Relaxed structures: ZrO2

In ZrO2, a fraction x of the Zr atoms was replaced by Hf. Every composition used one cell of 12 atoms with 4 of these sites, and the atoms and the lattice relaxed.

Hf3ZrO8 (P1), relaxed in PBEsol:
12
Lattice="5.2362 -0.0008 -0.0034 -0.0008 5.0251 -0.006 -0.0033 -0.006 5.049" pbc="T T T"
O 3.307 0.368 0.544
O 0.682 4.668 0.547
Hf 5.066 1.346 1.247
Zr 2.452 3.687 1.242
O 1.219 2.305 2.521
O 3.843 2.701 2.516
O 4.533 0.342 3.063
O 1.917 4.664 3.084
Hf 2.79 1.343 3.77
Hf 0.171 3.678 3.77
O 1.393 2.304 5.041
O 4.019 2.702 5.034
